Crystal record: La3In3Sc2O12 (R3)

This crystal was modelled from Y3ScO6 (R-3) by replacing Y by In, then replacing 50% of the In by La in an ordered pattern.

Method
HSE06: hybrid DFT (VASP), gave the structure
r2SCAN: meta-GGA DFT (VASP), relaxed for itself
SevenNet-l3i5: machine-learned potential, relaxed for itself

Computing times, on virtual CPUs of a shared Intel Xeon server
Method | k-points | One run
HSE06 (VASP) | 2×2×2 | 9.5 min on 16 CPUs
r2SCAN (VASP) | 3×3×3 | 3.4 min on 4 CPUs
revTPSS (VASP) | 3×3×3 | 20 min on 1 CPU
MGGAC (VASP) | 3×3×3 | 16 min on 1 CPU
r2SCAN50 (VASP) | 2×2×2 | 15 min on 12 CPUs
SevenNet-l3i5 | n/a | 2.1 s on 1 CPU
One run is the wall time to compute the 20-atom cell from scratch, at fixed geometry with those k-points, plus any analysis of its bands, orbitals and charges, which differs between methods. Semilocal runs correct the energies, forces and stresses of HSE06 (VASP) for a coarse k-mesh, and a single run's time leaves them out.

The HSE06 k-mesh is coarse, which can put its gap about 0.1 eV off.

Structure
data_La3In3Sc2O12
_symmetry_space_group_name_H-M 'R3'
_symmetry_Int_Tables_number 146
_cell_length_a 9.471
_cell_length_b 9.471
_cell_length_c 11.269
_cell_angle_alpha 90
_cell_angle_beta 90
_cell_angle_gamma 120
loop_
_atom_site_label
_atom_site_fract_x
_atom_site_fract_y
_atom_site_fract_z
O1 0.4877 0.1843 0.2015
O2 0.1884 0.1649 0.1083
O3 0.0448 0.2081 0.4134
O4 0.2047 0.1945 0.6045
Sc1 0 0 0.9922
Sc2 0 0 0.5126
La1 0.0418 0.2692 0.2131
In1 0.6301 0.0713 0.1242

La has 6 O at 2.32 to 2.47 Å; Sc has 6 O at 2.10 to 2.16 Å; In has 6 O at 2.15 to 2.39 Å.

Properties
Method | Band gap (eV) | Formation energy (eV/atom) | Volume per atom (Å³) | Harmonic-mean electron mass (m_e)
HSE06 | 3.96 | −2.852 | 14.59 | n/a
r2SCAN | 2.98 | −3.007 | 14.67 | 0.454
SevenNet-l3i5 | n/a | −2.715 | 15.03 | n/a

In HSE06 the gap is indirect; the valence edge is mainly O p; the conduction edge is mainly In s and O s. r2SCAN50 typically makes a semiconductor's gap 2.2 eV too wide. The hybrid r2SCAN50 in the program VASP disagrees on the band gap, giving 7.08 eV.

Stability
Its HSE06 energy of mixing from In3ScO6 and La3ScO6 in the R-3 structure is +49 meV/atom.